Relaxed structures: ZrMo2

In ZrMo2, every Mo atom was replaced by V or W. Each began in the structure of ZrMo2, and the atoms and the lattice relaxed within its symmetry.

ZrMo2 (Fd-3m), relaxed in PBE+rVV10L (VASP):
{"group": "Fd-3m", "origin": 2, "cell": {"a": 7.591}, "sites": [["Mo", "16d", 0, 0, 0.5], ["Zr", "8a", 0.125, 0.125, 0.125]]}

ZrV2 (Fd-3m), relaxed in PBE+rVV10L (VASP):
{"group": "Fd-3m", "origin": 2, "cell": {"a": 7.328}, "sites": [["V", "16d", 0, 0, 0.5], ["Zr", "8a", 0.125, 0.125, 0.125]]}

ZrW2 (Fd-3m), relaxed in PBE+rVV10L (VASP):
{"group": "Fd-3m", "origin": 2, "cell": {"a": 7.639}, "sites": [["W", "16d", 0, 0, 0.5], ["Zr", "8a", 0.125, 0.125, 0.125]]}

ZrV2 (Fd-3m), held on the lattice of ZrMo2, relaxed in PBE+rVV10L (VASP):
{"group": "Fd-3m", "origin": 2, "cell": {"a": 7.59}, "sites": [["V", "16d", 0, 0, 0.5], ["Zr", "8a", 0.125, 0.125, 0.125]]}
